Relaxed structures: FeNi6Sb

In FeNi6Sb, every Ni atom was replaced by Co, Ru or Pd. Each began in the structure of FeNi6Sb, and the atoms and the lattice relaxed within its symmetry.

FeRu6Sb (P4/mmm), held on the lattice of FeNi6Sb, relaxed in PBEsol (VASP):
{"group": "P4/mmm", "cell": {"a": 3.608, "c": 7.098}, "sites": [["Fe", "1b", 0, 0, 0.5], ["Ru", "1c", 0.5, 0.5, 0], ["Ru", "1d", 0.5, 0.5, 0.5], ["Ru", "4i", 0, 0.5, 0.2667], ["Sb", "1a", 0, 0, 0]]}
